Crystal record: Na2CuSnCl6 (R3)

Na2CuSnCl6 was modelled from Na2CdSnCl6 (R3) by replacing Cd by Cu.

How was it computed?
The DFT code relaxed the cell in r2SCAN, with the DFT code's soft PAW datasets, plane waves to 500 eV, Gaussian smearing of 0.1 eV. A copy was also relaxed with the hybrid HSE06 and PBEsol.

Computing times, on virtual CPUs of a shared AMD EPYC server
Method | k-points | One run
r2SCAN | 6×6×6 | 94 s on 1 CPU
PBEsol | 6×6×6 | 60 s on 1 CPU
r2SCAN+SOC | 6×6×6 | 1.8 min on 2 CPUs
HSE06 | 6×6×6 | 62 s on 8 CPUs
One run is the wall time to compute the 10-atom cell from scratch, at fixed geometry with those k-points, plus any analysis of its bands, orbitals and charges, which differs between methods.

A machine-learned potential finds that this structure, once disturbed, distorts and gains at least 14 meV per atom. HSE06 tends to make a metal's bands too wide and its moments too large, so a GGA is often nearer to measurement. The density of states is a broadened average over interpolated bands, and can be 20% or more from the value at the Fermi level itself.

Where are the atoms?
The crystal is trigonal (R3). Its primitive cell in POSCAR format:
Na2CuSnCl6
1.0
3.3853 1.9545 6.0123
-3.3853 1.9545 6.0123
0 -3.909 6.0123
Na Cl Cu Sn
2 6 1 1
Direct
0.007 0.007 0.007
0.5083 0.5083 0.5083
0.5588 0.9536 0.1854
0.9536 0.1854 0.5588
0.1854 0.5588 0.9536
0.4342 0.0799 0.6609
0.0799 0.6609 0.4342
0.6609 0.4342 0.0799
0.3063 0.3063 0.3063
0.8062 0.8062 0.8062

What is known of its stability?
At 0 K, r2SCAN finds no imaginary vibration at the zone centre, though the machine-learned potential PET-MAD-S 1.6 finds it unstable, with imaginary vibration in a supercell of 80 atoms (down to 99i cm⁻¹).

What does the calculation predict?
Method | Formation energy (eV/atom) | Volume per atom (Å³) | Bulk modulus (GPa) | Density of states at E_F (states/eV per atom)
r2SCAN | −1.369 | 23.87 | n/a | 0.20
HSE06 | −1.236 | 24.25 | n/a | 0.20
PBEsol | −1.217 | 23.48 | 34 | 0.19

It has no band gap in r2SCAN, and the states at the Fermi level are mainly Cl p, Cu d and Sn s. It has none in HSE06 either.